Crystal record: SrGa2ZrO6 (R32)

This crystal was derived from SrAl2ZrO6 (R32; itself made from LaAlO3 by substitution) by replacing Al by Ga.

Method
Structure relaxed by PBEsol in the program VASP. Also run on that structure: the hybrid HSE06@PBE (GPAW) and r2SCAN (VASP). Relaxed separately: the machine-learned potential MACE-MPA-0.

Computing times, on virtual CPUs of a shared server
Method | k-points | One run
PBEsol (VASP) | 6×6×6 | not given
r2SCAN (VASP) | 6×6×6 | not given
HSE06@PBE (GPAW) | 4×4×4 | 3.4 min on 4 CPUs
MACE-MPA-0 | n/a | 1 s on 1 CPU
One run is the wall time to compute the 10-atom cell from scratch, at fixed geometry with those k-points, plus any analysis of its bands, orbitals and charges, which differs between methods.

A machine-learned potential finds that this structure, once disturbed, distorts and gains at least 92 meV per atom.

Structure
The crystal is trigonal (R32). Its primitive cell in fractional coordinates:
a, b, c = 5.356, 5.356, 5.356 Å; α, β, γ = 60.89°, 60.89°, 60.89°
O 0.6238 0 0.3762
O 0 0.3762 0.6238
O 0.3762 0.6238 0
O 0.935 0.5 0.065
O 0.065 0.935 0.5
O 0.5 0.065 0.935
Ga 0.7525 0.7525 0.7525
Ga 0.2475 0.2475 0.2475
Sr 0.5 0.5 0.5
Zr 0 0 0

Sr has 3 O at 2.36 Å; Zr has 3 O at 2.04 Å; Ga has 6 O at 1.92 to 2.04 Å.

Stability
At 0 K, MACE-MPA-0 finds it unstable, with imaginary vibration at the zone centre (down to 252i cm⁻¹).

Properties
Property | Method and value
Band gap (eV) | PBEsol gives 3.18, HSE06@PBE gives 5.11, r2SCAN gives 3.76
Formation energy (eV/atom) | PBEsol gives −2.495, MACE-MPA-0 gives −2.495
Volume per atom (Å³) | PBEsol gives 11.08, MACE-MPA-0 gives 11.50
Harmonic-mean electron mass (m_e) | PBEsol gives 0.731
Harmonic-mean hole mass (m_e) | PBEsol gives 2.12

In PBEsol the gap is indirect; the valence edge is mainly O p; the conduction edge is mainly Zr d and Ga s.